TaGa2Pb (I4/mmm)

The starting structure is that of TaGa3 (I4/mmm), with 1/3 of the Ga replaced by Pb in one ordered arrangement.

GPAW relaxed the cell in LDA, with GPAW's LDA PAW data sets, plane waves to 550 eV, Gaussian smearing of 0.1 eV. That geometry also served for rSCAN (GPAW). A copy was also relaxed with the machine-learned potential SevenNet-l3i5.

Computing times, on virtual CPUs of a shared server
Method | k-points | One run
LDA (GPAW) | 10×10×10 | 2.1 min on 2 CPUs
rSCAN (GPAW) | 10×10×10 | 5.4 min on 2 CPUs
SevenNet-l3i5 | n/a | under 1 s on 1 CPU
One run is the wall time to compute the 4-atom cell from scratch, at fixed geometry with those k-points, plus any analysis of its bands, orbitals and charges, which differs between methods.

A machine-learned potential finds that this structure, once disturbed, distorts and gains at least 208 meV per atom. The density of states is a broadened average over interpolated bands, and can be 20% or more from the value at the Fermi level itself. The Fermi velocity is from interpolated bands, which at times puts it 10 to 20% too low.

The crystal is tetragonal (I4/mmm). Its primitive cell in extended XYZ format, in Å:
4
Lattice="-4.0797 0 0 0 4.0797 0 2.0398 -2.0398 -4.3518" pbc="T T T"
Ga -2.04 0 -2.176
Ga 0 2.04 -2.176
Ta 0 0 0
Pb -2.04 2.04 0

At 0 K, SevenNet-l3i5 finds almost no stiffness against one strain. In LDA it is unstable against its elements.

Property | LDA | SevenNet-l3i5 | rSCAN
Formation energy (eV/atom) | 0.289 | 0.234 | n/a
Volume per atom (Å³) | 18.11 | 18.72 | n/a
Density of states at E_F (states/eV per atom) | 0.54 | n/a | 0.47
Mean Fermi velocity (10⁵ m/s) | 4.7 | n/a | 5.2

It has no band gap in LDA.